Relaxed structures: Li7TaO6

A uniaxial stress strained Li7TaO6 along [0001]. Positive strain is tensile. Indices refer to the conventional cell of the ordered crystal (R3). The atoms and the rest of the lattice relaxed, so that the only stress is the imposed one.

Li7TaO6 (R3), -0.5% uniaxial strain along [0001], relaxed in LDA (VASP):
{"group": "R3", "cell": {"a": 5.453, "c": 14.34}, "sites": [["Li", "3a", 0, 0, 0.3451], ["Li", "9b", 0.0556, 0.3409, 0.2173], ["Li", "9b", 0.0623, 0.6829, 0.4489], ["O", "9b", 0.0109, 0.7137, 0.9173], ["O", "9b", 0.0181, 0.3866, 0.748], ["Ta", "3a", 0, 0, 0.999]]}

Li7TaO6 (R3), -1% uniaxial strain along [0001], relaxed in LDA (VASP):
{"group": "R3", "cell": {"a": 5.461, "c": 14.268}, "sites": [["Li", "3a", 0, 0, 0.6548], ["Li", "9b", 0.0078, 0.3894, 0.1158], ["Li", "9b", 0.0164, 0.7294, 0.218], ["O", "9b", 0.047, 0.6774, 0.7494], ["O", "9b", 0.0533, 0.3514, 0.5853], ["Ta", "3a", 0, 0, 0.001]]}

Li7TaO6 (R3), -1.5% uniaxial strain along [0001], relaxed in LDA (VASP):
{"group": "R3", "cell": {"a": 5.47, "c": 14.196}, "sites": [["Li", "3a", 0, 0, 0.6546], ["Li", "9b", 0.008, 0.3898, 0.1157], ["Li", "9b", 0.0165, 0.7299, 0.2182], ["O", "9b", 0.0469, 0.6771, 0.7495], ["O", "9b", 0.0533, 0.3513, 0.5853], ["Ta", "3a", 0, 0, 0.001]]}

Li7TaO6 (R3), -1.5% uniaxial strain along [0001], other dimensions held, relaxed in LDA (VASP):
{"group": "R3", "cell": {"a": 5.444, "c": 14.196}, "sites": [["Li", "3a", 0, 0, 0.3446], ["Li", "9b", 0.0561, 0.3417, 0.2175], ["Li", "9b", 0.063, 0.6832, 0.4487], ["O", "9b", 0.011, 0.7129, 0.9172], ["O", "9b", 0.0174, 0.3857, 0.7482], ["Ta", "3a", 0, 0, 0.9992]]}
